Relaxed structures: HfCo8

In HfCo8, the spins of the Co atoms were started parallel, alternating in sign from one plane of Co to the next, or absent. The atoms, the lattice and the sizes of the moments relaxed in each state.

HfCo8 (I4/mmm), spins ferromagnetic, relaxed in PBEsol (VASP):
{"group": "I4/mmm", "cell": {"a": 7.555, "c": 3.562}, "sites": [["Co", "8h", 0.1794, 0.1794, 0.5], ["Co", "8i", 0, 0.3447, 0], ["Hf", "2a", 0, 0, 0]]}

HfCo8 (I4/mmm), spins alternating (001) planes, relaxed in PBEsol (VASP):
{"group": "I4/mmm", "cell": {"a": 7.515, "c": 3.485}, "sites": [["Co", "8h", 0.1786, 0.1786, 0.5], ["Co", "8i", 0, 0.3415, 0], ["Hf", "2a", 0, 0, 0]]}

HfCo8 (I4/mmm), no spin, relaxed in PBEsol (VASP):
{"group": "I4/mmm", "cell": {"a": 7.508, "c": 3.483}, "sites": [["Co", "8h", 0.1789, 0.1789, 0.5], ["Co", "8i", 0, 0.3414, 0], ["Hf", "2a", 0, 0, 0]]}
